Relaxed structures: Sc3As2S

The outermost plane of Sc on both faces of a (010) film of Sc3As2S was replaced by Al, Ga or La. The film has 18 atoms in its cell. They relaxed, at the in-plane lattice that an earlier step gave it.

A (010) film of Sc3As2S, about 8 Å thick, relaxed in PBEsol:
18
Lattice="11.2983 0 0 0 3.7654 0 0 0 18.3327" pbc="T T F"
As 3.75 0 6.361
As 7.548 0 6.361
S 0 0 6.454
Sc 1.883 1.883 6.616
Sc 9.415 1.883 6.616
Sc 5.649 1.883 6.652
Sc 0 0 9.166
Sc 3.802 0 9.166
Sc 7.497 0 9.166
As 1.895 1.883 9.166
S 5.649 1.883 9.166
As 9.403 1.883 9.166
Sc 1.883 1.883 11.716
Sc 5.649 1.883 11.681
Sc 9.415 1.883 11.716
S 0 0 11.878
As 3.75 0 11.972
As 7.548 0 11.972

A (010) film of Sc3As2S, about 8 Å thick, with Al for the outermost Sc, relaxed in PBEsol:
18
Lattice="11.2983 0 0 0 3.7654 0 0 0 18.6131" pbc="T T F"
As 3.763 0 6.496
As 7.535 0 6.496
S 0 0 6.668
Al 5.649 1.883 6.733
Al 1.969 1.883 6.808
Al 9.33 1.883 6.808
Sc 0 0 9.307
Sc 3.816 0 9.307
Sc 7.482 0 9.307
As 1.904 1.883 9.307
S 5.649 1.883 9.307
As 9.395 1.883 9.307
Al 1.969 1.883 11.805
Al 9.33 1.883 11.805
S 0 0 11.946
Al 5.649 1.883 11.88
As 3.763 0 12.117
As 7.535 0 12.117

A (010) film of Sc3As2S, about 8 Å thick, with Ga for the outermost Sc, relaxed in PBEsol:
18
Lattice="11.2983 0 0 0 3.7654 0 0 0 18.6131" pbc="T T F"
As 3.807 0 6.48
As 7.491 0 6.48
Ga 5.649 1.883 6.579
S 0 0 6.655
Ga 1.891 1.883 6.732
Ga 9.408 1.883 6.732
Sc 0 0 9.307
Sc 3.852 0 9.307
Sc 7.446 0 9.307
As 1.929 1.883 9.307
S 5.649 1.883 9.307
As 9.37 1.883 9.307
Ga 1.891 1.883 11.882
Ga 9.408 1.883 11.882
S 0 0 11.958
Ga 5.649 1.883 12.034
As 3.807 0 12.133
As 7.491 0 12.133

A (010) film of Sc3As2S, about 8 Å thick, with La for the outermost Sc, relaxed in PBEsol:
18
Lattice="11.2983 0 0 0 3.7654 0 0 0 18.6131" pbc="T T F"
As 3.769 0 5.467
As 7.53 0 5.467
La 1.932 1.883 6.389
La 5.649 1.883 6.395
La 9.366 1.883 6.389
S 0 0 6.724
Sc 0 0 9.307
Sc 3.854 0 9.307
Sc 7.444 0 9.307
As 1.969 1.883 9.307
S 5.649 1.883 9.307
As 9.329 1.883 9.307
S 0 0 11.889
La 1.932 1.883 12.224
La 5.649 1.883 12.218
La 9.366 1.883 12.224
As 3.769 0 13.146
As 7.53 0 13.146
